Relaxed structures: ScNbRuRh

One point defect at a time was put into ScNbRuRh: Ru-on-Sc antisite; Sc-on-Ru antisite; Sc-on-Rh antisite. The perfect cell has 32 atoms. Its lattice was held, and the atoms relaxed.

ScNbRuRh (F-43m), relaxed in PBEsol:
{"group": "F-43m", "cell": {"a": 6.313}, "sites": [["Nb", "4b", 0, 0, 0.5], ["Rh", "4c", 0.25, 0.25, 0.25], ["Ru", "4d", 0.25, 0.25, 0.75], ["Sc", "4a", 0, 0, 0]]}

ScNbRuRh (F-43m), relaxed in r2SCAN+SOC:
{"group": "F-43m", "cell": {"a": 6.359}, "sites": [["Nb", "4b", 0, 0, 0.5], ["Rh", "4c", 0.25, 0.25, 0.25], ["Ru", "4d", 0.25, 0.25, 0.75], ["Sc", "4a", 0, 0, 0]]}

A neutral Ru-on-Sc antisite in ScNbRuRh (F-43m), 32-atom cell, relaxed in r2SCAN:
{"group": "F-43m", "cell": {"a": 12.718}, "sites": [["Nb", "4c", 0.25, 0.25, 0.25], ["Nb", "4d", 0.25, 0.25, 0.75], ["Nb", "24f", 0, 0, 0.2352], ["Rh", "16e", 0.124, 0.124, 0.376], ["Rh", "16e", 0.1297, 0.1297, 0.8703], ["Ru", "4a", 0, 0, 0], ["Ru", "16e", 0.1247, 0.1247, 0.6247], ["Ru", "16e", 0.1281, 0.1281, 0.1281], ["Sc", "4b", 0, 0, 0.5], ["Sc", "24g", 0.0012, 0.25, 0.25]]}

A neutral Ru-on-Sc antisite in ScNbRuRh (F-43m), 32-atom cell, relaxed in PBEsol:
{"group": "F-43m", "cell": {"a": 12.626}, "sites": [["Nb", "4c", 0.25, 0.25, 0.25], ["Nb", "4d", 0.25, 0.25, 0.75], ["Nb", "24f", 0, 0, 0.2358], ["Rh", "16e", 0.1237, 0.1237, 0.3763], ["Rh", "16e", 0.1294, 0.1294, 0.8706], ["Ru", "4a", 0, 0, 0], ["Ru", "16e", 0.1248, 0.1248, 0.6248], ["Ru", "16e", 0.1283, 0.1283, 0.1283], ["Sc", "4b", 0, 0, 0.5], ["Sc", "24g", 0.0013, 0.25, 0.25]]}

A neutral Ru-on-Sc antisite in ScNbRuRh (F-43m), 32-atom cell, relaxed in r2SCAN+SOC:
{"group": "F-43m", "cell": {"a": 12.719}, "sites": [["Nb", "4c", 0.25, 0.25, 0.25], ["Nb", "4d", 0.25, 0.25, 0.75], ["Nb", "24f", 0, 0, 0.2353], ["Rh", "16e", 0.124, 0.124, 0.376], ["Rh", "16e", 0.1296, 0.1296, 0.8704], ["Ru", "4a", 0, 0, 0], ["Ru", "16e", 0.1247, 0.1247, 0.6247], ["Ru", "16e", 0.1281, 0.1281, 0.1281], ["Sc", "4b", 0, 0, 0.5], ["Sc", "24g", 0.0012, 0.25, 0.25]]}

A neutral Sc-on-Ru antisite in ScNbRuRh (F-43m), 32-atom cell, relaxed in r2SCAN:
{"group": "F-43m", "cell": {"a": 12.718}, "sites": [["Nb", "16e", 0.1214, 0.1214, 0.8786], ["Nb", "16e", 0.1262, 0.1262, 0.3738], ["Rh", "4a", 0, 0, 0], ["Rh", "4b", 0, 0, 0.5], ["Rh", "24g", 0.0006, 0.25, 0.25], ["Ru", "4c", 0.25, 0.25, 0.25], ["Ru", "24f", 0, 0, 0.2509], ["Sc", "4d", 0.25, 0.25, 0.75], ["Sc", "16e", 0.1222, 0.1222, 0.6222], ["Sc", "16e", 0.1257, 0.1257, 0.1257]]}

A neutral Sc-on-Ru antisite in ScNbRuRh (F-43m), 32-atom cell, relaxed in PBEsol:
{"group": "F-43m", "cell": {"a": 12.626}, "sites": [["Nb", "16e", 0.1218, 0.1218, 0.8782], ["Nb", "16e", 0.1262, 0.1262, 0.3738], ["Rh", "4a", 0, 0, 0], ["Rh", "4b", 0, 0, 0.5], ["Rh", "24g", 0.0005, 0.25, 0.25], ["Ru", "4c", 0.25, 0.25, 0.25], ["Ru", "24f", 0, 0, 0.251], ["Sc", "4d", 0.25, 0.25, 0.75], ["Sc", "16e", 0.1224, 0.1224, 0.6224], ["Sc", "16e", 0.1256, 0.1256, 0.1256]]}

A neutral Sc-on-Ru antisite in ScNbRuRh (F-43m), 32-atom cell, relaxed in r2SCAN+SOC:
{"group": "F-43m", "cell": {"a": 12.719}, "sites": [["Nb", "16e", 0.1214, 0.1214, 0.8786], ["Nb", "16e", 0.1262, 0.1262, 0.3738], ["Rh", "4a", 0, 0, 0], ["Rh", "4b", 0, 0, 0.5], ["Rh", "24g", 0.0005, 0.25, 0.25], ["Ru", "4c", 0.25, 0.25, 0.25], ["Ru", "24f", 0, 0, 0.251], ["Sc", "4d", 0.25, 0.25, 0.75], ["Sc", "16e", 0.1222, 0.1222, 0.6222], ["Sc", "16e", 0.1257, 0.1257, 0.1257]]}

A neutral Sc-on-Rh antisite in ScNbRuRh (F-43m), 32-atom cell, relaxed in r2SCAN:
{"group": "F-43m", "cell": {"a": 12.718}, "sites": [["Nb", "16e", 0.1232, 0.1232, 0.3768], ["Nb", "16e", 0.1274, 0.1274, 0.8726], ["Rh", "4b", 0, 0, 0.5], ["Rh", "24g", 0.0017, 0.25, 0.25], ["Ru", "4c", 0.25, 0.25, 0.25], ["Ru", "4d", 0.25, 0.25, 0.75], ["Ru", "24f", 0, 0, 0.251], ["Sc", "4a", 0, 0, 0], ["Sc", "16e", 0.1252, 0.1252, 0.6252], ["Sc", "16e", 0.1281, 0.1281, 0.1281]]}

A neutral Sc-on-Rh antisite in ScNbRuRh (F-43m), 32-atom cell, relaxed in PBEsol:
{"group": "F-43m", "cell": {"a": 12.626}, "sites": [["Nb", "16e", 0.1232, 0.1232, 0.3768], ["Nb", "16e", 0.1272, 0.1272, 0.8728], ["Rh", "4b", 0, 0, 0.5], ["Rh", "24g", 0.0016, 0.25, 0.25], ["Ru", "4c", 0.25, 0.25, 0.25], ["Ru", "4d", 0.25, 0.25, 0.75], ["Ru", "24f", 0, 0, 0.251], ["Sc", "4a", 0, 0, 0], ["Sc", "16e", 0.1251, 0.1251, 0.6251], ["Sc", "16e", 0.128, 0.128, 0.128]]}

A neutral Sc-on-Rh antisite in ScNbRuRh (F-43m), 32-atom cell, relaxed in r2SCAN+SOC:
{"group": "F-43m", "cell": {"a": 12.719}, "sites": [["Nb", "16e", 0.1233, 0.1233, 0.3767], ["Nb", "16e", 0.1274, 0.1274, 0.8726], ["Rh", "4b", 0, 0, 0.5], ["Rh", "24g", 0.0017, 0.25, 0.25], ["Ru", "4c", 0.25, 0.25, 0.25], ["Ru", "4d", 0.25, 0.25, 0.75], ["Ru", "24f", 0, 0, 0.251], ["Sc", "4a", 0, 0, 0], ["Sc", "16e", 0.1251, 0.1251, 0.6251], ["Sc", "16e", 0.1281, 0.1281, 0.1281]]}
